Relaxed structures: In5AlN6

In In5AlN6, every Al atom was replaced by B, Sc or Ga. Each began in the structure of In5AlN6, and the atoms and the lattice relaxed within its symmetry.

In5AlN6 (Pmm2), relaxed in PBE:
{"group": "Pmm2", "cell": {"a": 3.479, "b": 10.526, "c": 4.931}, "sites": [["Al", "1d", 0.5, 0.5, 0.4927], ["In", "1a", 0, 0, 0.0014], ["In", "2g", 0, 0.3447, 0.9982], ["In", "2h", 0.5, 0.1745, 0.4997], ["N", "1b", 0, 0.5, 0.6948], ["N", "1c", 0.5, 0, 0.2618], ["N", "2g", 0, 0.1715, 0.7606], ["N", "2h", 0.5, 0.3522, 0.2662]]}

In5ScN6 (Pmm2), held on the lattice of In5AlN6, relaxed in PBE:
{"group": "Pmm2", "cell": {"a": 3.479, "b": 10.526, "c": 4.931}, "sites": [["In", "1a", 0, 0, 0.9989], ["In", "2g", 0, 0.3367, 0.9989], ["In", "2h", 0.5, 0.1688, 0.4981], ["N", "1b", 0, 0.5, 0.7334], ["N", "1c", 0.5, 0, 0.2534], ["N", "2g", 0, 0.1681, 0.753], ["N", "2h", 0.5, 0.3393, 0.2564], ["Sc", "1d", 0.5, 0.5, 0.5015]]}
